Relaxed structures: GeSiO4

Biaxial strain was applied to GeSiO4 in the (010) plane. Positive strain is tensile. Indices refer to the conventional cell of the ordered crystal (Cmmm). On the tetragonal axes of the simpler crystal in which Si and Ge aren't told apart, (010) is of the type {110}. The atoms and the rest of the lattice relaxed, so that the only stress is the imposed one.

GeSiO4 (Cmmm), relaxed in vdW-DF2 (VASP):
{"group": "Cmmm", "cell": {"a": 6.209, "b": 6.288, "c": 2.848}, "sites": [["Ge", "2c", 0, 0.5, 0.5], ["O", "4g", 0.2034, 0.5, 0], ["O", "4j", 0, 0.1837, 0.5], ["Si", "2a", 0, 0, 0]]}

GeSiO4 (Cmmm), -0.8% biaxial strain in the (010) plane, relaxed in r2SCAN (VASP):
{"group": "Cmmm", "cell": {"a": 5.999, "b": 6.126, "c": 2.753}, "sites": [["Ge", "2c", 0, 0.5, 0.5], ["O", "4g", 0.2037, 0.5, 0], ["O", "4j", 0, 0.1864, 0.5], ["Si", "2a", 0, 0, 0]]}

GeSiO4 (Cmmm), -0.8% biaxial strain in the (010) plane, relaxed in PBEsol (Quantum ESPRESSO):
{"group": "Cmmm", "cell": {"a": 6.018, "b": 6.148, "c": 2.76}, "sites": [["Ge", "2c", 0, 0.5, 0.5], ["O", "4g", 0.2035, 0.5, 0], ["O", "4j", 0, 0.1859, 0.5], ["Si", "2a", 0, 0, 0]]}

GeSiO4 (Cmmm), -0.8% biaxial strain in the (010) plane, relaxed in WC (GPAW):
{"group": "Cmmm", "cell": {"a": 6.033, "b": 6.153, "c": 2.773}, "sites": [["Ge", "2c", 0, 0.5, 0.5], ["O", "4g", 0.2037, 0.5, 0], ["O", "4j", 0, 0.1863, 0.5], ["Si", "2a", 0, 0, 0]]}

GeSiO4 (Cmmm), -0.8% biaxial strain in the (010) plane, relaxed in vdW-DF2 (VASP):
{"group": "Cmmm", "cell": {"a": 6.16, "b": 6.299, "c": 2.825}, "sites": [["Ge", "2c", 0, 0.5, 0.5], ["O", "4g", 0.2037, 0.5, 0], ["O", "4j", 0, 0.1838, 0.5], ["Si", "2a", 0, 0, 0]]}

GeSiO4 (Cmmm), +0.8% biaxial strain in the (010) plane, relaxed in r2SCAN (VASP):
{"group": "Cmmm", "cell": {"a": 6.096, "b": 6.099, "c": 2.798}, "sites": [["Ge", "2c", 0, 0.5, 0.5], ["O", "4g", 0.2031, 0.5, 0], ["O", "4j", 0, 0.186, 0.5], ["Si", "2a", 0, 0, 0]]}

GeSiO4 (Cmmm), +0.8% biaxial strain in the (010) plane, relaxed in PBEsol (Quantum ESPRESSO):
{"group": "Cmmm", "cell": {"a": 6.115, "b": 6.12, "c": 2.805}, "sites": [["Ge", "2c", 0, 0.5, 0.5], ["O", "4g", 0.2029, 0.5, 0], ["O", "4j", 0, 0.1856, 0.5], ["Si", "2a", 0, 0, 0]]}

GeSiO4 (Cmmm), +0.8% biaxial strain in the (010) plane, relaxed in WC (GPAW):
{"group": "Cmmm", "cell": {"a": 6.126, "b": 6.13, "c": 2.817}, "sites": [["Ge", "2c", 0, 0.5, 0.5], ["O", "4h", 0.1858, 0, 0.5], ["O", "4i", 0, 0.2971, 0], ["Si", "2a", 0, 0, 0]]}

GeSiO4 (Cmmm), +0.8% biaxial strain in the (010) plane, relaxed in vdW-DF2 (VASP):
{"group": "Cmmm", "cell": {"a": 6.259, "b": 6.278, "c": 2.871}, "sites": [["Ge", "2c", 0, 0.5, 0.5], ["O", "4g", 0.2031, 0.5, 0], ["O", "4j", 0, 0.1835, 0.5], ["Si", "2a", 0, 0, 0]]}

GeSiO4 (Cmmm), +1.6% biaxial strain in the (010) plane, relaxed in r2SCAN (VASP):
{"group": "Cmmm", "cell": {"a": 6.087, "b": 6.144, "c": 2.82}, "sites": [["Ge", "2c", 0, 0.5, 0.5], ["O", "4h", 0.1858, 0, 0.5], ["O", "4i", 0, 0.2972, 0], ["Si", "2a", 0, 0, 0]]}

GeSiO4 (Cmmm), +1.6% biaxial strain in the (010) plane, relaxed in PBEsol (Quantum ESPRESSO):
{"group": "Cmmm", "cell": {"a": 6.107, "b": 6.164, "c": 2.827}, "sites": [["Ge", "2c", 0, 0.5, 0.5], ["O", "4h", 0.1854, 0, 0.5], ["O", "4i", 0, 0.2974, 0], ["Si", "2a", 0, 0, 0]]}

GeSiO4 (Cmmm), +1.6% biaxial strain in the (010) plane, relaxed in WC (GPAW):
{"group": "Cmmm", "cell": {"a": 6.113, "b": 6.179, "c": 2.84}, "sites": [["Ge", "2c", 0, 0.5, 0.5], ["O", "4h", 0.1856, 0, 0.5], ["O", "4i", 0, 0.2975, 0], ["Si", "2a", 0, 0, 0]]}

GeSiO4 (Cmmm), +1.6% biaxial strain in the (010) plane, relaxed in vdW-DF2 (VASP):
{"group": "Cmmm", "cell": {"a": 6.268, "b": 6.309, "c": 2.893}, "sites": [["Ge", "2c", 0, 0.5, 0.5], ["O", "4h", 0.1834, 0, 0.5], ["O", "4i", 0, 0.2972, 0], ["Si", "2a", 0, 0, 0]]}

GeSiO4 (Cmmm), +1.6% biaxial strain in the (010) plane, other dimensions held, relaxed in r2SCAN (VASP):
{"group": "Cmmm", "cell": {"a": 6.112, "b": 6.144, "c": 2.82}, "sites": [["Ge", "2c", 0, 0.5, 0.5], ["O", "4h", 0.1856, 0, 0.5], ["O", "4i", 0, 0.2974, 0], ["Si", "2a", 0, 0, 0]]}

GeSiO4 (Cmmm), +1.6% biaxial strain in the (010) plane, other dimensions held, relaxed in PBEsol (Quantum ESPRESSO):
{"group": "Cmmm", "cell": {"a": 6.134, "b": 6.164, "c": 2.827}, "sites": [["Ge", "2c", 0, 0.5, 0.5], ["O", "4h", 0.1851, 0, 0.5], ["O", "4i", 0, 0.2976, 0], ["Si", "2a", 0, 0, 0]]}

GeSiO4 (Cmmm), +1.6% biaxial strain in the (010) plane, other dimensions held, relaxed in WC (GPAW):
{"group": "Cmmm", "cell": {"a": 6.139, "b": 6.179, "c": 2.84}, "sites": [["Ge", "2c", 0, 0.5, 0.5], ["O", "4h", 0.1854, 0, 0.5], ["O", "4i", 0, 0.2976, 0], ["Si", "2a", 0, 0, 0]]}

GeSiO4 (Cmmm), +1.6% biaxial strain in the (010) plane, other dimensions held, relaxed in vdW-DF2 (VASP):
{"group": "Cmmm", "cell": {"a": 6.288, "b": 6.309, "c": 2.893}, "sites": [["Ge", "2c", 0, 0.5, 0.5], ["O", "4h", 0.1832, 0, 0.5], ["O", "4i", 0, 0.2973, 0], ["Si", "2a", 0, 0, 0]]}
